Relaxed structures: GeSi9

One point defect at a time was put into GeSi9: Si vacancy (site 1 of 9); Ge-on-Si antisite (site 3 of 9); Si vacancy (site 8 of 9). The perfect cell has 30 atoms. Its lattice was held, and the atoms relaxed.

GeSi9 (R3m), relaxed in PBEsol (GPAW):
{"group": "R3m", "cell": {"a": 3.865, "c": 47.281}, "sites": [["Ge", "3a", 0, 0, 0.7], ["Si", "3a", 0, 0, 0.1006], ["Si", "3a", 0, 0, 0.1504], ["Si", "3a", 0, 0, 0.2994], ["Si", "3a", 0, 0, 0.3491], ["Si", "3a", 0, 0, 0.5002], ["Si", "3a", 0, 0, 0.55], ["Si", "3a", 0, 0, 0.7509], ["Si", "3a", 0, 0, 0.8998], ["Si", "3a", 0, 0, 0.9496]]}

A neutral Si vacancy (site 1 of 9) in GeSi9 (R3m), 30-atom cell, relaxed in PBEsol (GPAW):
29
Lattice="0 6.6949 0 -5.7979 3.3474 0 -1.9326 1.1158 15.7603" pbc="T T T"
Si -5.777 5.567 0.771
Si -1.933 5.604 0.79
Si -3.887 8.915 0.79
Ge -1.931 1.167 1.689
Ge -3.828 4.442 1.69
Ge -5.841 7.783 1.689
Si -1.932 1.229 4.155
Si -3.773 4.41 4.157
Si -5.896 7.754 4.155
Si -3.866 6.697 4.769
Si -5.8 10.042 4.769
Si -1.935 3.349 5.452
Si -3.864 6.698 7.104
Si -5.8 10.039 7.104
Si -3.69 2.338 7.669
Si -1.937 5.374 7.669
Si -5.968 5.677 7.669
Si -3.819 2.259 10.077
Si -1.934 5.525 10.077
Si -5.837 5.602 10.077
Si -3.881 4.472 10.928
Si -5.779 7.82 10.907
Si -1.931 7.789 10.907
Si -3.876 4.469 13.34
Si -5.786 7.817 13.309
Si -1.932 7.797 13.309
Si -1.921 3.341 14.129
Si -3.865 6.707 14.16
Si -5.808 10.036 14.16

A neutral Ge-on-Si antisite (site 3 of 9) in GeSi9 (R3m), 30-atom cell, relaxed in PBEsol (GPAW):
30
Lattice="0 6.6949 0 -5.7979 3.3474 0 -1.9326 1.1158 15.7603" pbc="T T T"
Si -5.798 5.582 0.748
Si -1.93 5.578 0.745
Si -3.867 8.925 0.748
Ge -3.864 4.464 1.573
Ge -5.799 7.811 1.58
Ge -1.933 7.809 1.573
Si -3.863 4.464 3.978
Si -5.8 7.812 3.982
Si -1.933 7.809 3.978
Si -5.795 3.35 4.749
Si -1.933 3.344 4.749
Si -3.868 6.696 4.749
Si -1.933 3.342 7.103
Si -5.794 3.35 7.103
Si -3.869 6.697 7.103
Si -1.932 5.579 7.85
Si -3.865 2.231 7.888
Si -5.798 5.579 7.888
Si -3.865 2.231 10.246
Si -5.798 5.579 10.246
Ge -1.933 5.579 10.246
Si -1.932 1.151 11.037
Si -3.895 4.446 11.037
Si -5.768 7.794 11.038
Si -1.932 1.121 13.388
Si -3.869 4.46 13.388
Si -5.794 7.808 13.388
Si -1.933 3.35 14.162
Si -3.863 6.693 14.16
Si -5.8 10.041 14.162

A neutral Si vacancy (site 8 of 9) in GeSi9 (R3m), 30-atom cell, relaxed in PBEsol (GPAW):
29
Lattice="0 6.6949 0 -5.7979 3.3474 0 -1.9326 1.1158 15.7603" pbc="T T T"
Si -1.928 5.605 0.865
Si -3.885 8.91 0.865
Ge -1.698 1.285 1.517
Ge -4.101 4.599 1.488
Ge -5.827 7.523 1.517
Si -1.915 1.14 3.972
Si -3.902 4.485 3.957
Si -5.81 7.783 3.972
Si -1.952 3.359 4.786
Si -3.867 6.704 4.771
Si -5.806 10.039 4.771
Si -1.944 3.354 7.18
Si -3.859 6.7 7.16
Si -5.8 10.034 7.16
Si -5.793 5.576 7.957
Si -1.935 5.587 7.98
Si -3.874 8.924 7.98
Si -5.782 5.57 10.352
Si -1.93 5.589 10.365
Si -3.872 8.92 10.365
Si -1.926 1.14 11.159
Si -3.84 4.449 11.171
Si -5.816 7.793 11.159
Si -1.917 1.14 13.55
Si -5.811 7.785 13.55
Si -3.822 4.438 13.57
Si -3.85 6.692 14.281
Si -5.788 10.031 14.281
Si -1.908 3.333 14.49
